Relaxed structures: Cs2MnCl4

In Cs2MnCl4, one Mn atom in 4 was replaced by Au or Bi. All runs used one cell of 28 atoms, in which the atoms and the lattice relaxed.

Cs2MnCl4 (C2/m), spin-polarized, relaxed in r2SCAN (VASP):
{"group": "C2/m", "cell": {"a": 7.25, "b": 7.252, "c": 9.209, "beta": 113.08}, "sites": [["Cl", "4e", 0.25, 0.25, 0], ["Cl", "4i", 0.1478, 0, 0.2968], ["Cs", "4i", 0.1432, 0.5, 0.2872], ["Mn", "2a", 0, 0, 0]]}

Au substituting for Mn in Cs2MnCl4 (C2/m), 1 in 4, spin-polarized, relaxed in r2SCAN (VASP):
{"group": "C2/m", "cell": {"a": 14.827, "b": 14.82, "c": 9.103, "beta": 114.02}, "sites": [["Au", "2a", 0, 0, 0], ["Cl", "4i", 0.0709, 0, 0.2869], ["Cl", "4i", 0.0757, 0.5, 0.3004], ["Cl", "8j", 0.1233, 0.3768, 0.9998], ["Cl", "8j", 0.137, 0.1366, 0.0001], ["Cl", "8j", 0.1756, 0.2494, 0.7019], ["Cs", "4i", 0.179, 0.5, 0.7187], ["Cs", "4i", 0.1806, 0, 0.7186], ["Cs", "8j", 0.0702, 0.2507, 0.2809], ["Mn", "2b", 0, 0.5, 0], ["Mn", "4e", 0.25, 0.25, 0]]}

Au substituting for Mn in Cs2MnCl4 (C2/m), 1 in 4, spin-polarized, relaxed in PBEsol (VASP):
{"group": "C2/m", "cell": {"a": 14.637, "b": 14.63, "c": 8.949, "beta": 114.2}, "sites": [["Au", "2a", 0, 0, 0], ["Cl", "4i", 0.0716, 0, 0.2886], ["Cl", "4i", 0.076, 0.5, 0.3004], ["Cl", "8j", 0.1229, 0.377, 0.9996], ["Cl", "8j", 0.1377, 0.1374, 0.0003], ["Cl", "8j", 0.1755, 0.2493, 0.7025], ["Cs", "4i", 0.1793, 0.5, 0.7201], ["Cs", "4i", 0.1809, 0, 0.7208], ["Cs", "8j", 0.07, 0.2506, 0.2793], ["Mn", "2b", 0, 0.5, 0], ["Mn", "4e", 0.25, 0.25, 0]]}

Bi substituting for Mn in Cs2MnCl4 (C2/m), 1 in 4, spin-polarized, relaxed in r2SCAN (VASP):
{"group": "C2/m", "cell": {"a": 14.578, "b": 15.393, "c": 9.204, "beta": 113.29}, "sites": [["Bi", "2a", 0, 0, 0], ["Cl", "4i", 0.0748, 0.5, 0.298], ["Cl", "4i", 0.0827, 0, 0.3239], ["Cl", "8j", 0.1235, 0.1471, 0.0012], ["Cl", "8j", 0.1261, 0.3807, 0.9988], ["Cl", "8j", 0.1754, 0.25, 0.7028], ["Cs", "4i", 0.1782, 0, 0.7306], ["Cs", "4i", 0.1824, 0.5, 0.72], ["Cs", "8j", 0.0725, 0.2638, 0.2892], ["Mn", "2b", 0, 0.5, 0], ["Mn", "4e", 0.25, 0.25, 0]]}

Bi substituting for Mn in Cs2MnCl4 (C2/m), 1 in 4, spin-polarized, relaxed in PBEsol (VASP):
{"group": "C2/m", "cell": {"a": 14.689, "b": 14.75, "c": 9.089, "beta": 113.62}, "sites": [["Bi", "2a", 0, 0, 0], ["Cl", "4i", 0.0739, 0.5, 0.2973], ["Cl", "4i", 0.0824, 0, 0.3262], ["Cl", "8j", 0.1224, 0.3769, 0.9985], ["Cl", "8j", 0.1339, 0.136, 0.0014], ["Cl", "8j", 0.176, 0.25, 0.7025], ["Cs", "4i", 0.1753, 0.5, 0.7171], ["Cs", "4i", 0.1865, 0, 0.7279], ["Cs", "8j", 0.0711, 0.2555, 0.2851], ["Mn", "2b", 0, 0.5, 0], ["Mn", "4e", 0.25, 0.25, 0]]}
